Crystal record: Mn3FeNi4 (Cmmm)

The starting structure is that of NiMn (P4/mmm), with 1/4 of the Mn replaced by Fe in one ordered arrangement.

Structure relaxed by PBE in the program VASP.

Computing times, on virtual CPUs of a shared server
Method | k-points | One run
PBE (VASP) | 7×7×13 | 3.2 min on 8 CPUs
One run is the wall time to compute the 8-atom cell from scratch, at fixed geometry with those k-points, plus any analysis of its bands, orbitals and charges, which differs between methods.

The density of states is a broadened average over interpolated bands, and can be 20% or more from the value at the Fermi level itself. The formation energy's elemental references include antiferromagnetic fcc Mn. The spins were started parallel, and another order may lie lower.

data_Mn3FeNi4
_symmetry_space_group_name_H-M 'Cmmm'
_symmetry_Int_Tables_number 65
_cell_length_a 5.515
_cell_length_b 12.892
_cell_length_c 2.744
_cell_angle_alpha 90
_cell_angle_beta 90
_cell_angle_gamma 90
loop_
_atom_site_label
_atom_site_fract_x
_atom_site_fract_y
_atom_site_fract_z
Mn1 0 0.2476 0
Mn2 0 0 0
Fe1 0 0.5 0
Ni1 0.2552 0.1247 0.5

Property | PBE
Formation energy (eV/atom) | −0.015
Spin moment per atom (μB) | 2.07
Volume per atom (Å³) | 12.19
Density of states at E_F (states/eV per atom) | 0.80

It has no band gap in PBE, and the states at the Fermi level are mainly Ni d, Mn d and Fe d. The machine-learned potential MACE-MPA-0 has no result, as it relaxes the crystal to another structure. The force field MEAM has no result, as it relaxes the crystal to another structure.